Relaxed structures: MoTaTe4

In MoTaTe4, every Ta atom was replaced by Zr, Sn or W. Each began in the structure of MoTaTe4, and the atoms and the lattice relaxed within its symmetry.

MoSnTe4 (P-6m2), unstable to distortion according to a learned potential, relaxed in rev-vdW-DF2 (VASP):
{"group": "P-6m2", "cell": {"a": 3.61, "c": 14.879}, "sites": [["Mo", "1b", 0, 0, 0.5], ["Sn", "1c", "1/3", "2/3", 0], ["Te", "2g", 0, 0, 0.1533], ["Te", "2h", "1/3", "2/3", 0.3799]]}
